LiNbS3 (Amm2)

This crystal was derived from KNbO3 (Amm2) by replacing O by S, then replacing K by Li.

How was it computed?
The geometry is from PBEsol (Quantum ESPRESSO, 45 Ry cutoff) under symmetry constraints. Single-point runs followed with the hybrid HSE06 (VASP) and TASK (VASP). Values from the machine-learned potential PET-OMAD-S follow a separate relaxation.

Computing times, on virtual CPUs of a shared Intel Xeon server
Method | k-points | One run
PBEsol (Quantum ESPRESSO) | 7×7×7 | 2.1 min on 2 CPUs
TASK (VASP) | 7×7×7 | not given
HSE06 (VASP) | 4×4×4 | not given
PET-OMAD-S | n/a | under 1 s on 1 CPU
One run is the wall time to compute the 5-atom cell from scratch, at fixed geometry with those k-points, plus any analysis of its bands, orbitals and charges, which differs between methods.

An atom moved by 0.8 Å as the cell relaxed, so its bonds may not be those that it was built with. The formation energy's elemental references include the S8 molecule. TASK is a meta-GGA for band gaps, whose exchange depends strongly on the kinetic energy density, with LDA correlation.

What does the calculation predict?
Property | PBEsol | HSE06 | PET-OMAD-S | TASK
Band gap (eV) | 0.21 | 0.84 | n/a | 0.64
Formation energy (eV/atom) | −0.814 | n/a | −0.822 | n/a
Volume per atom (Å³) | 22.71 | n/a | 22.70 | n/a

r2SCAN in the program GPAW has no result, as its relaxation didn't settle in 14 steps.

What is known of its stability?
At 0 K, PET-OMAD-S finds it unstable, with imaginary vibration at the zone centre (down to 129i cm⁻¹).

Where are the atoms?
The crystal is orthorhombic (Amm2). Its primitive cell in extended XYZ format, in Å:
5
Lattice="0 0 -4.5444 3.7503 3.3318 0 3.7503 -3.3318 0" pbc="T T T"
S 3.169 0 0
S 5.331 -1.749 -2.272
S 5.331 1.749 -2.272
Li 0.789 0 0
Nb 3.959 0 -2.272